Relaxed structures: NbMo3N4

In NbMo3N4, one Nb atom in 4 was replaced by Zr or W. All runs used one cell of 32 atoms, in which the atoms and the lattice relaxed.

NbMo3N4 (P-6m2), relaxed in LAK (VASP):
{"group": "P-6m2", "cell": {"a": 2.909, "c": 11.577}, "sites": [["Mo", "1a", 0, 0, 0], ["Mo", "2g", 0, 0, 0.2489], ["N", "2h", "1/3", "2/3", 0.1167], ["N", "2i", "2/3", "1/3", 0.3726], ["Nb", "1b", 0, 0, 0.5]]}

Zr substituting for Nb in NbMo3N4 (P-6m2), 1 in 4, relaxed in PBEsol (VASP):
{"group": "P-6m2", "cell": {"a": 5.732, "c": 11.359}, "sites": [["Mo", "1a", 0, 0, 0], ["Mo", "2g", 0, 0, 0.2476], ["Mo", "3j", 0.5005, 0.001, 0], ["Mo", "6n", 0.0097, 0.5049, 0.2484], ["N", "2h", "1/3", "2/3", 0.3758], ["N", "2i", "2/3", "1/3", 0.1207], ["N", "6n", 0.1667, 0.3334, 0.1181], ["N", "6n", 0.337, 0.1685, 0.3692], ["Nb", "3k", 0.5005, 0.0011, 0.5], ["Zr", "1b", 0, 0, 0.5]]}

W substituting for Nb in NbMo3N4 (P-6m2), 1 in 4, relaxed in PBEsol (VASP):
{"group": "P-6m2", "cell": {"a": 5.706, "c": 11.327}, "sites": [["Mo", "1a", 0, 0, 0], ["Mo", "2g", 0, 0, 0.2484], ["Mo", "3j", 0.5001, 0.0002, 0], ["Mo", "6n", 0.0017, 0.5009, 0.2489], ["N", "2h", "1/3", "2/3", 0.3748], ["N", "2i", "2/3", "1/3", 0.1201], ["N", "6n", 0.1667, 0.3333, 0.1201], ["N", "6n", 0.3303, 0.1652, 0.3767], ["Nb", "3k", 0.0002, 0.5001, 0.5], ["W", "1b", 0, 0, 0.5]]}

W substituting for Nb in NbMo3N4 (P-6m2), 1 in 4, relaxed in LAK (VASP) (doubtful: the cells may differ in a second way, such as a distortion that only some of them made, so their differences needn't come from the stated change):
{"group": "P-6m2", "cell": {"a": 5.808, "c": 11.556}, "sites": [["Mo", "1a", 0, 0, 0], ["Mo", "2g", 0, 0, 0.2487], ["Mo", "3j", 0.5007, 0.0013, 0], ["Mo", "6n", 0.0196, 0.5098, 0.2488], ["N", "2h", "1/3", "2/3", 0.3764], ["N", "2i", "2/3", "1/3", 0.1221], ["N", "6n", 0.1667, 0.3334, 0.1174], ["N", "6n", 0.327, 0.1635, 0.376], ["Nb", "3k", 0.5009, 0.0019, 0.5], ["W", "1b", 0, 0, 0.5]]}
